Relaxed structures: InGa3O6

In InGa3O6, every Ga atom was replaced by Al or Sc. Each began in the structure of InGa3O6, and the atoms and the lattice relaxed within its symmetry.

InSc3O6 (Cm), relaxed in PBEsol (VASP):
{"group": "Cm", "cell": {"a": 11.893, "b": 3.176, "c": 6.769, "beta": 107.13}, "sites": [["In", "2a", 0.3543, 0, 0.6782], ["O", "2a", 0.0358, 0.5, 0.8075], ["O", "2a", 0.1534, 0, 0.5197], ["O", "2a", 0.2108, 0, 0.1463], ["O", "2a", 0.2883, 0.5, 0.8571], ["O", "2a", 0.3411, 0.5, 0.4675], ["O", "2a", 0.4686, 0, 0.2011], ["Sc", "2a", 0.1393, 0, 0.8225], ["Sc", "2a", 0.1449, 0.5, 0.32], ["Sc", "2a", 0.3635, 0.5, 0.1802]]}

InAl3O6 (Cm), held on the lattice of InGa3O6, relaxed in PBEsol (VASP):
{"group": "Cm", "cell": {"a": 12.599, "b": 3.141, "c": 5.941, "beta": 102.97}, "sites": [["Al", "2a", 0.0954, 0, 0.8015], ["Al", "2a", 0.15, 0.5, 0.308], ["Al", "2a", 0.4161, 0.5, 0.2096], ["In", "2a", 0.3458, 0, 0.676], ["O", "2a", 0.0238, 0.5, 0.7549], ["O", "2a", 0.1474, 0, 0.1129], ["O", "2a", 0.1649, 0, 0.5565], ["O", "2a", 0.3195, 0.5, 0.4015], ["O", "2a", 0.3455, 0.5, 0.9158], ["O", "2a", 0.4916, 0, 0.2632]]}
